Relaxed structures: Ni3Al4

Films of Ni3Al4 with (001) faces were cut to different thicknesses. Each has the bulk's composition, and bare surfaces. The in-plane lattice was held at the bulk's, and all atoms relaxed.

The (001) surface of Ni3Al4 (C2/m), 4.6 Å film, relaxed in PBE:
7
Lattice="6.0422 0.0001 0 -1.2478 3.6784 0 0 0 15.9816" pbc="T T F"
Ni 3.328 1.129 6.543
Al 1.397 2.525 6.79
Al 4.061 3.429 7.033
Ni 1.366 0.464 7.991
Al 3.466 1.177 8.949
Al 0.087 2.081 9.192
Ni 4.199 3.476 9.438
